Relaxed structures: MnTe

Films of MnTe with (11-20) faces were cut to different thicknesses. Each has the bulk's composition, and bare surfaces. The in-plane lattice was held at the bulk's, and all atoms relaxed.

MnTe (P63mc), spin-polarized, not the ground state, relaxed in PBEsol (Quantum ESPRESSO):
{"group": "P6_3mc", "cell": {"a": 4.442, "c": 7.233}, "sites": [["Mn", "2b", "1/3", "2/3", 0.0044], ["Te", "2b", "1/3", "2/3", 0.3806]]}

The (11-20) surface of MnTe (P63mc), 4.4 Å film, spin-polarized, not the ground state, relaxed in PBEsol (Quantum ESPRESSO):
8
Lattice="7.2334 0 0 0 7.6942 0 0 0 15.2138" pbc="T T F"
Te 4.628 1.357 6.264
Te 1.011 6.337 6.264
Mn 7.054 0.821 7.248
Mn 3.438 6.873 7.248
Mn 3.438 3.026 7.966
Mn 7.054 4.668 7.966
Te 1.011 2.49 8.949
Te 4.628 5.204 8.949

The (11-20) surface of MnTe (P63mc), 6.6 Å film, spin-polarized, not the ground state, relaxed in PBEsol (Quantum ESPRESSO):
12
Lattice="7.2334 0 0 0 7.6942 0 0 0 17.4277" pbc="T T F"
Te 4.519 1.435 6.34
Te 0.903 6.259 6.34
Mn 7.027 0.868 7.016
Mn 3.41 6.826 7.016
Mn 3.741 2.455 8.714
Te 0.979 2.598 8.714
Te 4.596 5.096 8.714
Mn 0.124 5.239 8.714
Mn 7.027 0.868 10.412
Mn 3.41 6.826 10.412
Te 4.519 1.435 11.088
Te 0.903 6.259 11.088

The (11-20) surface of MnTe (P63mc), 8.9 Å film, spin-polarized, not the ground state, relaxed in PBEsol (Quantum ESPRESSO):
16
Lattice="7.2334 0 0 0 7.6942 0 0 0 19.6415" pbc="T T F"
Te 4.513 1.384 6.302
Te 0.896 6.31 6.302
Mn 6.931 0.788 7.236
Mn 3.314 6.906 7.236
Mn 3.712 2.512 8.59
Mn 0.095 5.182 8.59
Te 0.975 2.594 8.792
Te 4.592 5.1 8.792
Te 4.592 1.253 10.85
Te 0.975 6.441 10.85
Mn 0.095 1.335 11.052
Mn 3.712 6.359 11.052
Mn 3.314 3.059 12.405
Mn 6.931 4.635 12.405
Te 0.896 2.463 13.34
Te 4.513 5.231 13.34
